Computed properties of MgLi2SnSe3Te (Cm)

This crystal was built from MgCu2SiSe3Te (Cm) by replacing Si by Sn, then replacing Cu by Li.

Our DFT code relaxed the cell in r2SCAN, with our DFT code's soft PAW datasets, plane waves to 500 eV, Gaussian smearing of 0.02 eV. A copy was also relaxed with the hybrid HSE06 (our DFT code), PBEsol (our DFT code) and the machine-learned potential PET-OMat-S.

Computing times, on virtual CPUs of a shared AMD EPYC server
Method | k-points | One run
r2SCAN (our DFT code) | 5×5×5 | 1.8 min on 1 CPU
PBEsol (our DFT code) | 5×5×5 | 69 s on 1 CPU
r2SCAN+SOC (our DFT code) | 5×5×5 | 1.7 min on 2 CPUs
mTASK (VASP) | 5×5×5 | not given
HSE06 (our DFT code) | 3×3×3 | 99 s on 1 CPU
PET-OMat-S | n/a | under 1 s on 1 CPU
One run is the wall time to compute the 8-atom cell from scratch, at fixed geometry with those k-points, plus any analysis of its bands, orbitals and charges, which differs between methods. Semilocal runs correct the energies, forces and stresses of HSE06 (our DFT code) for a coarse k-mesh, and a single run's time leaves them out.

Spin-orbit coupling is left out of the properties listed below, though the crystal holds Te. The HSE06 k-mesh is coarse, which can put its gap about 0.05 eV off.

Monoclinic, Cm (No. 8), with a = 8.520 Å, b = 8.377 Å, c = 7.407 Å, β = 124.6°
Mg 2a (0.495, 0, 0.470)
Sn 2a (0.984, 0, 0.483)
Li 4b (0.000, 0.229, 0.001)
Se 2a (0.862, 0, 0.728), 4b (0.363, 0.257, 0.229)
Te 2a (0.374, 0, 0.753)

Li has 3 Se at 2.54 to 2.56 and 1 Te at 2.73 Å; Mg has 3 Se at 2.58 to 2.61 and 1 Te at 2.81 Å; Sn has 3 Se at 2.55 to 2.56 and 1 Te at 2.74 Å.

At 0 K, r2SCAN finds no imaginary vibration at the zone centre.

Property | r2SCAN | HSE06 | PBEsol | PET-OMat-S
Band gap (eV) | 1.59 | 2.09 | 1.14 | n/a
Formation energy (eV/atom) | −1.015 | −0.988 | −0.834 | −0.878
Volume per atom (Å³) | 27.20 | 27.17 | 26.63 | 27.84
Bulk modulus (GPa) | n/a | n/a | 32 | 30
Harmonic-mean electron mass (m_e) | 0.266 | 0.250 | 0.205 | n/a
Shear modulus (GPa) | n/a | n/a | 12 | 13
Debye temperature from elasticity (K) | n/a | n/a | 191 | 200
Highest TO phonon at Γ (cm⁻¹) | 342 | n/a | 354 | 329

In r2SCAN the gap is nearly direct; the valence edge is mainly Te p and Se p. mTASK in the program VASP disagrees on the harmonic-mean electron mass, giving 0.572 m_e.